Orthorhombic Ti3Zn from first principles

The starting structure is that of Ti (P6_3/mmc), with 1/4 of the Ti replaced by Zn in one ordered arrangement.

Structure relaxed by PBEsol in the program GPAW. Also run on that structure: r2SCAN (Quantum ESPRESSO). Relaxed separately: the machine-learned potential PET-OMat-S and PBE (VASP).

Computing times, on virtual CPUs of a shared server
Method | k-points | One run
PBEsol (GPAW) | 13×8×7 | 2.6 min on 2 CPUs
PBE (VASP) | 13×8×7 | not given
r2SCAN (Quantum ESPRESSO) | 13×8×7 | not given
PET-OMat-S | n/a | under 1 s on 1 CPU
One run is the wall time to compute the 4-atom cell from scratch, at fixed geometry with those k-points, plus any analysis of its bands, orbitals and charges, which differs between methods.

The density of states is a broadened average over interpolated bands, and can be 20% or more from the value at the Fermi level itself. The Fermi velocity is from interpolated bands, which at times puts it 10 to 20% too low. The k-mesh alone can make changes of about 3% in the density of states, so its trend here is hardly resolved.

The crystal is orthorhombic (Pmm2). Its primitive cell in extended XYZ format, in Å:
4
Lattice="-2.7799 0 0 0 -4.6567 0 0 0 4.8887" pbc="T T T"
Ti -1.39 -2.328 3.295
Ti 0 -2.328 0.836
Ti -1.39 0 1.569
Zn 0 0 4.078

Formation energy (eV/atom): PBEsol gives −0.041, PET-OMat-S gives −0.040, PBE gives −0.032
Volume per atom (Å³): PBEsol gives 15.82, PET-OMat-S gives 16.47, PBE gives 16.50
Bulk modulus (GPa): PET-OMat-S gives 101
Density of states at E_F (states/eV per atom): PBEsol gives 1.04, r2SCAN gives 0.86, PBE gives 1.09
Mean Fermi velocity (10⁵ m/s): PBEsol gives 1.5, r2SCAN gives 1.6, PBE gives 1.4

It has no band gap in PBEsol, and the states at the Fermi level are mainly Ti d.

At 0 K, PET-OMat-S finds no imaginary vibration in a supercell of 64 atoms.